Relaxed structures: PtNi3Ge2Si2

The amount of Sb in PtNi3Ge2Si2 was varied, by putting it in place of one Ge atom (6-fold site) in cells of 32 and 16 atoms. In each cell the atoms and the lattice relaxed.

Sb substituting for Ge (6-fold site) in PtNi3Ge2Si2 (Amm2), 12.5% Sb, relaxed in PBE:
{"group": "Cmm2", "cell": {"a": 6.865, "b": 12.907, "c": 9.847}, "sites": [["Ge", "2a", 0, 0, 0.0772], ["Ge", "2b", 0, 0.5, 0.0764], ["Ge", "2b", 0, 0.5, 0.5904], ["Ge", "4e", 0, 0.2489, 0.089], ["Ge", "4e", 0, 0.2495, 0.5742], ["Ni", "2a", 0, 0, 0.8418], ["Ni", "2b", 0, 0.5, 0.8327], ["Ni", "4e", 0, 0.2462, 0.3307], ["Ni", "8f", 0.2411, 0.3713, 0.6691], ["Ni", "8f", 0.2477, 0.3718, 0.1679], ["Pt", "2a", 0, 0, 0.3261], ["Pt", "2b", 0, 0.5, 0.3325], ["Pt", "4e", 0, 0.2481, 0.8338], ["Sb", "2a", 0, 0, 0.5916], ["Si", "8f", 0.2441, 0.3675, 0.4132], ["Si", "8f", 0.247, 0.3796, 0.9186]]}

Sb substituting for Ge (6-fold site) in PtNi3Ge2Si2 (Amm2), 12.5% Sb, relaxed in r2SCAN:
{"group": "Cmm2", "cell": {"a": 6.767, "b": 12.919, "c": 9.704}, "sites": [["Ge", "2a", 0, 0, 0.0766], ["Ge", "2b", 0, 0.5, 0.0759], ["Ge", "2b", 0, 0.5, 0.5904], ["Ge", "4e", 0, 0.249, 0.0891], ["Ge", "4e", 0, 0.2496, 0.5738], ["Ni", "2a", 0, 0, 0.8416], ["Ni", "2b", 0, 0.5, 0.8326], ["Ni", "4e", 0, 0.2468, 0.3306], ["Ni", "8f", 0.2412, 0.3719, 0.6689], ["Ni", "8f", 0.248, 0.3718, 0.1681], ["Pt", "2a", 0, 0, 0.3257], ["Pt", "2b", 0, 0.5, 0.3323], ["Pt", "4e", 0, 0.2483, 0.833], ["Sb", "2a", 0, 0, 0.5915], ["Si", "8f", 0.2444, 0.3673, 0.4139], ["Si", "8f", 0.2471, 0.3796, 0.9192]]}

Sb substituting for Ge (6-fold site) in PtNi3Ge2Si2 (Amm2), 25% Sb, relaxed in PBE:
16
Lattice="0 -6.6813 0 -3.3631 -3.3407 -4.951 3.3631 3.3407 -4.951" pbc="T T T"
Pt 0 -3.341 -8.261
Ni 0 0 -8.308
Ni -1.741 -8.392 -6.617
Ni -1.741 -4.971 -6.617
Ni 1.741 -1.711 -6.617
Ni 1.741 1.711 -6.617
Sb 0 0 -5.856
Ge 0 -3.341 -5.706
Si -1.698 -4.927 -4.108
Si 1.698 -4.927 -4.108
Si -1.698 -1.754 -4.108
Si 1.698 -1.754 -4.108
Ni 0 -3.341 -3.301
Pt 0 0 -3.253
Ge 0 -3.341 -0.895
Ge 0 0 -0.737

Sb substituting for Ge (6-fold site) in PtNi3Ge2Si2 (Amm2), 25% Sb, relaxed in r2SCAN:
16
Lattice="0 -6.6132 0 -3.3569 -3.3066 -4.8752 3.3569 3.3066 -4.8752" pbc="T T T"
Ni 0 0 -8.182
Pt 0 -3.307 -8.13
Ni -1.733 -8.3 -6.514
Ni -1.733 -4.927 -6.514
Ni 1.733 -1.686 -6.514
Ni 1.733 1.686 -6.514
Sb 0 0 -5.765
Ge 0 -3.307 -5.614
Si -1.695 -4.873 -4.051
Si 1.695 -4.873 -4.051
Si -1.695 -1.74 -4.051
Si 1.695 -1.74 -4.051
Ni 0 -3.307 -3.25
Pt 0 0 -3.195
Ge 0 -3.307 -0.884
Ge 0 0 -0.724
